Trigonal RbIBr2 from first principles

RbIBr2 was derived from KIBr2 (R-3m) by replacing K by Rb.

How was it computed?
Structure relaxed by r2SCAN in our DFT code. Also run on that structure: the hybrid HSE06 (VASP). Relaxed separately: PBEsol (our DFT code) and the machine-learned potential SevenNet-l3i5.

Computing times, on virtual CPUs of a shared AMD EPYC server
Method | k-points | One run
r2SCAN (our DFT code) | 6×6×6 | 31 s on 1 CPU
PBEsol (our DFT code) | 6×6×6 | 20 s on 1 CPU
rSCAN (Quantum ESPRESSO) | 6×6×6 | not given
TASK (VASP) | 6×6×6 | not given
DD-RSH-CAM (VASP) | 3×3×3 | not given
HSE06 (VASP) | 3×3×3 | not given
SevenNet-l3i5 | n/a | under 1 s on 1 CPU
One run is the wall time to compute the 4-atom cell from scratch, at fixed geometry with those k-points, plus any analysis of its bands, orbitals and charges, which differs between methods. One run of DD-RSH-CAM (VASP) leaves out the run for its permittivity.

Spin-orbit coupling is left out of the properties listed below, though the crystal holds I. The formation energy's elemental references include the Br2 molecule and the I2 molecule.

Where are the atoms?
The crystal is trigonal, R-3m (No. 166, hexagonal axes), with a = 5.589 Å, c = 24.259 Å. Its sites are Rb 3a (0, 0, 0); Br 6c (0, 0, 0.3876); I 3b (0, 0, 1/2). Rb has 6 Br at 3.48 Å.

What does the calculation predict?
Band gap (eV): r2SCAN gives 2.24, HSE06 gives 3.01, PBEsol gives 1.94
Formation energy (eV/atom): r2SCAN gives −1.188, PBEsol gives −1.108, SevenNet-l3i5 gives −1.070
Volume per atom (Å³): r2SCAN gives 54.69, PBEsol gives 53.10, SevenNet-l3i5 gives 55.53
Mean static permittivity: r2SCAN gives 5.4, PBEsol gives 5.6
Harmonic-mean electron mass (m_e): r2SCAN gives 0.897, PBEsol gives 0.815
Harmonic-mean hole mass (m_e): PBEsol gives 1.88

In r2SCAN the gap is indirect; the valence edge is mainly I p and Br p; the conduction edge is mainly I p and Br p. TASK in the program VASP disagrees on the harmonic-mean electron mass, giving 1.476 m_e. The hybrid DD-RSH-CAM in the program VASP disagrees on the band gap, giving 4.88 eV. The cohesive energies that follow leave out zero-point motion and spin-orbit coupling. Auxiliary-field quantum Monte Carlo (AFQMC, in our DFT code with VASP) gives a cohesive energy of 2.24 ± 0.05 eV/atom at the r2SCAN geometry, while PBEsol gives 2.33, r2SCAN gives 2.20, Hartree-Fock gives 1.33 and the RPA on Hartree-Fock's orbitals gives 2.04.

What is known of its stability?
At 0 K, r2SCAN finds no imaginary vibration at the zone centre, though PBEsol finds almost no stiffness against one strain.